Crystal record: LiCdAs (P63mc)

LiCdAs was built from LiBeAs (P63mc) by replacing Be by Cd.

The geometry is from r2SCAN (VASP, 520 eV cutoff) under symmetry constraints. Single-point runs followed with the hybrid HSE06 (VASP). Values from PBEsol (VASP) and the machine-learned potential PET-MAD-S 1.6 follow a separate relaxation.

Computing times, on virtual CPUs of a shared AMD EPYC server
Method | k-points | One run
r2SCAN (VASP) | 10×10×5 | not given
r2SCAN (GPAW) | 10×10×5 | 2.2 min on 4 CPUs
PBEsol (VASP) | 10×10×5 | not given
TASK (VASP) | 10×10×5 | not given
HSE06 (VASP) | 6×6×3 | not given
HSE12 (VASP) | 6×6×3 | not given
PET-MAD-S 1.6 | n/a | under 1 s on 1 CPU
One run is the wall time to compute the 6-atom cell from scratch, at fixed geometry with those k-points, plus any analysis of its bands, orbitals and charges, which differs between methods.

The crystal is hexagonal, P63mc (No. 186), with a = 4.380 Å, c = 7.460 Å. Its sites are Li 2a (0, 0, 0.434); Cd 2b (1/3, 2/3, 0.197); As 2b (2/3, 1/3, 0.335).

At 0 K, PBEsol finds no imaginary vibration at the zone centre.

Property | Method and value
Band gap (eV) | r2SCAN gives 0.23, HSE06 gives 0.46, PBEsol gives 0.00
Formation energy (eV/atom) | r2SCAN gives −0.540, PBEsol gives −0.417, PET-MAD-S 1.6 gives −0.532
Volume per atom (Å³) | r2SCAN gives 20.66, PBEsol gives 20.06, PET-MAD-S 1.6 gives 20.56
Bulk modulus (GPa) | PBEsol gives 49, PET-MAD-S 1.6 gives 47
Shear modulus (GPa) | PBEsol gives 24, PET-MAD-S 1.6 gives 27
Debye temperature from elasticity (K) | PBEsol gives 259, PET-MAD-S 1.6 gives 276
Highest TO phonon at Γ (cm⁻¹) | PBEsol gives 272, PET-MAD-S 1.6 gives 292

The r2SCAN gap is so narrow that the bands may be crossed or inverted. TASK in the program VASP disagrees on the band gap, giving 0.80 eV.